Monoclinic Sr4Au2AsP from first principles

Sr4Au2AsP was modelled from Ba4Au2AsP (P2/m) by replacing Ba by Sr.

The geometry is from HSE06 (our DFT code, 420 eV cutoff) under symmetry constraints. Values from r2SCAN (our DFT code) and the machine-learned potential PET-MAD-S 1.6+D3(BJ) follow a separate relaxation.

Computing times, on virtual CPUs of a shared Intel Xeon server
Method | k-points | One run
HSE06 (our DFT code) | 3×5×3 | 4.8 min on 2 CPUs
r2SCAN (our DFT code) | 3×5×3 | 4.3 min on 2 CPUs
r2SCAN+D3(BJ)-ATM (our DFT code) | 3×5×3 | 2.7 min on 1 CPU
MS1 (VASP) | 3×5×3 | not given
HISS (our DFT code) | 2×4×2 | 3.5 min on 2 CPUs
PET-MAD-S 1.6+D3(BJ) | n/a | 1.3 s on 1 CPU
One run is the wall time to compute the 8-atom cell from scratch, at fixed geometry with those k-points, plus any analysis of its bands, orbitals and charges, which differs between methods. Semilocal runs correct the energies, forces and stresses of HISS (our DFT code) for a coarse k-mesh, and a single run's time leaves them out.

The formation energy's elemental references include orthorhombic P.

Band gap (eV): HSE06 gives 0.81, r2SCAN gives 0.45
Formation energy (eV/atom): HSE06 gives −0.950, r2SCAN gives −1.056, PET-MAD-S 1.6+D3(BJ) gives −1.032
Volume per atom (Å³): HSE06 gives 32.77, r2SCAN gives 31.98, PET-MAD-S 1.6+D3(BJ) gives 31.37
Bulk modulus (GPa): PET-MAD-S 1.6+D3(BJ) gives 32
Shear modulus (GPa): PET-MAD-S 1.6+D3(BJ) gives 20
Debye temperature from elasticity (K): PET-MAD-S 1.6+D3(BJ) gives 197

In HSE06 the gap is nearly direct. Local-orbital PBEsol in the program CP2K disagrees on the band gap, giving 0.09 eV. PBEsol in our DFT code disagrees on the band gap, giving 0.15 eV.

At 0 K, PBEsol in our DFT code finds a vibration that is very soft or unstable.

The crystal is monoclinic (P2/m). Its primitive cell in POSCAR format:
Sr4Au2AsP
1.0
7.7183 0 -0.0728
0 4.5681 0
-2.6368 0 7.4606
P As Sr Au
1 1 4 2
Direct
0.5 0 0.5
0.5 0.5 0
0.2877 0 0.7583
0.7123 0 0.2417
0.2886 0.5 0.2668
0.7114 0.5 0.7332
0 0 0
0 0.5 0.5